Crystal record: NiPtMn2 (I4/mmm)

This crystal was built from NiMn (P4/mmm) by replacing 50% of the Ni by Pt in an ordered pattern.

How was it computed?
PBE: plane-wave DFT (VASP), gave the structure
r2SCAN: meta-GGA DFT (VASP), at the PBE geometry

Computing times, on virtual CPUs of a shared server
Method | k-points | One run
PBE (VASP) | 12×12×12 | 3.7 min on 1 CPU
r2SCAN (VASP) | 12×12×12 | 15 min on 2 CPUs
One run is the wall time to compute the 4-atom cell from scratch, at fixed geometry with those k-points, plus any analysis of its bands, orbitals and charges, which differs between methods.

The formation energy's elemental references include antiferromagnetic fcc Mn. The plasma energy is the unscreened one, from the bands' slopes on the Fermi surface, which was sampled on a fine grid of its own, and not on the k-mesh. It is not the plasmon's energy, which is shifted by transitions between bands. Among metals that have been measured, Drude fits to optical data mostly come within 10% of such values for simple and noble metals. They are up to about 40% lower for transition metals and their compounds, and lower still for strongly correlated ones. The mean over directions is a root mean square. Spin-orbit coupling can matter with Pt: in tests on metals with 5d elements, it lowered the plasma energy by 5% typically and 17% at most. Bulk NiPtMn2 was computed with parallel spins. At its relaxed geometry under PBE, one antiparallel start ends about 35 meV per magnetic atom lower, so the moment, gap and stability given are not the ground state's.

Where are the atoms?
The crystal is tetragonal (I4/mmm). Its primitive cell in extended XYZ format, in Å:
4
Lattice="-2.8816 2.8816 0 -2.8816 -2.8816 0 2.8816 0 3.3512" pbc="T T T"
Mn 0 0 0
Mn -2.882 0 0
Pt -1.441 -1.441 1.676
Ni -1.441 1.441 1.676

What does the calculation predict?
Property | Method and value
Formation energy (eV/atom) | PBE gives −0.195
Spin moment per atom (μB) | PBE gives 2.19, r2SCAN gives 2.29
Volume per atom (Å³) | PBE gives 13.91
Drude plasma energy (mean over directions), in eV | PBE gives 5.51

It has no band gap in PBE, and the states at the Fermi level are mainly Mn d and Ni d. In GPAW, PBE gives a formation energy of −0.153 eV/atom. The machine-learned potential SevenNet-l3i5 has no result, as it relaxes the crystal to another structure.

What is known of its stability?
At 0 K, PBE finds no imaginary vibration at the zone centre.